Relaxed structures: LaInO3

In LaInO3, every In atom was replaced by Ti, Ga or Y. Each began in the structure of LaInO3, and the atoms and the lattice relaxed within its symmetry.

LaTiO3 (Pnma), relaxed in PBE (VASP):
{"group": "Pnma", "cell": {"a": 5.663, "b": 7.923, "c": 5.575}, "sites": [["La", "4c", 0.0446, 0.75, 0.9932], ["O", "4c", 0.0126, 0.25, 0.5672], ["O", "8d", 0.2112, 0.0361, 0.2093], ["Ti", "4b", 0, 0, 0.5]]}

LaGaO3 (Pnma), held on the lattice of LaInO3, relaxed in PBE (VASP):
{"group": "Pnma", "cell": {"a": 6.011, "b": 8.347, "c": 5.77}, "sites": [["Ga", "4b", 0, 0, 0.5], ["La", "4c", 0.0686, 0.75, 0.9858], ["O", "4c", 0.0264, 0.25, 0.6006], ["O", "8d", 0.1797, 0.0518, 0.2279]]}
